Crystal record: MgTa4Rh5 (P4/mmm)

The starting structure is a calculated one from the Alexandria database (agm006120708).

How was it computed?
Our DFT code relaxed the cell in r2SCAN, with our DFT code's soft PAW datasets, plane waves to 500 eV, Gaussian smearing of 0.1 eV. That geometry also served for the hybrid HSE06 (our DFT code). A copy was also relaxed with PBEsol (our DFT code).

Computing times, on virtual CPUs of a shared AMD EPYC server
Method | k-points | One run
r2SCAN (our DFT code) | 10×10×2 | 57 s on 1 CPU
r2SCAN (VASP) | 10×10×2 | not given
PBEsol (our DFT code) | 10×10×2 | 36 s on 1 CPU
MS-PBEl (VASP) | 10×10×2 | not given
r2SCAN+SOC (our DFT code) | 10×10×2 | 71 s on 2 CPUs
HSE06 (our DFT code) | 10×10×2 | 63 s on 6 CPUs
One run is the wall time to compute the 10-atom cell from scratch, at fixed geometry with those k-points, plus any analysis of its bands, orbitals and charges, which differs between methods.

HSE06 tends to make a metal's bands too wide and its moments too large, so a GGA is often nearer to measurement. The density of states is a broadened average over interpolated bands, and can be 20% or more from the value at the Fermi level itself.

Where are the atoms?
The crystal is tetragonal (P4/mmm). Its primitive cell in JSON:
{"lattice_angstrom": [[2.9075, 0.0, 0.0], [0.0, 2.9075, 0.0], [0.0, 0.0, 18.3357]], "species": ["Mg", "Rh", "Rh", "Rh", "Rh", "Rh", "Ta", "Ta", "Ta", "Ta"], "fractional": [[0.0, 0.0, 0.0], [0.5, 0.5, 0.5], [0.5, 0.5, 0.097], [0.5, 0.5, 0.903], [0.5, 0.5, 0.2947], [0.5, 0.5, 0.7053], [0.0, 0.0, 0.1918], [0.0, 0.0, 0.8082], [0.0, 0.0, 0.3974], [0.0, 0.0, 0.6026]]}

What does the calculation predict?
Property | r2SCAN | HSE06 | PBEsol
Formation energy (eV/atom) | −0.509 | n/a | −0.479
Volume per atom (Å³) | 15.50 | n/a | 15.29
Bulk modulus (GPa) | n/a | n/a | 208
Density of states at E_F (states/eV per atom) | 0.76 | 0.65 | 0.79

It has no band gap in r2SCAN, and the states at the Fermi level are mainly Ta d and Rh d. It has none in HSE06 either.

What is known of its stability?
At 0 K, PBEsol finds no imaginary vibration at the zone centre, though the machine-learned potential SevenNet-l3i5 finds it unstable, with imaginary vibration in a supercell of 40 atoms (down to 54i cm⁻¹).